Relaxed structures: MoTe2

Sheets with different numbers of (0001) layers were taken from layered MoTe2, stacked as in the bulk. Each sheet stands free in vacuum, and its atoms and in-plane lattice relaxed.

A sheet of MoTe2 (P63/mmc), 4 layers, relaxed in rev-vdW-DF2 (Quantum ESPRESSO):
12
Lattice="3.5425 0 0 -1.7713 3.0679 0 0 0 37.7306" pbc="T T F"
Te 1.771 1.023 6.438
Mo 0 2.045 8.247
Te 1.771 1.023 10.061
Te 0 2.045 13.515
Mo 1.771 1.023 15.327
Te 0 2.045 17.14
Te 1.771 1.023 20.591
Mo 0 2.045 22.403
Te 1.771 1.023 24.216
Te 0 2.045 27.67
Mo 1.771 1.023 29.483
Te 0 2.045 31.293
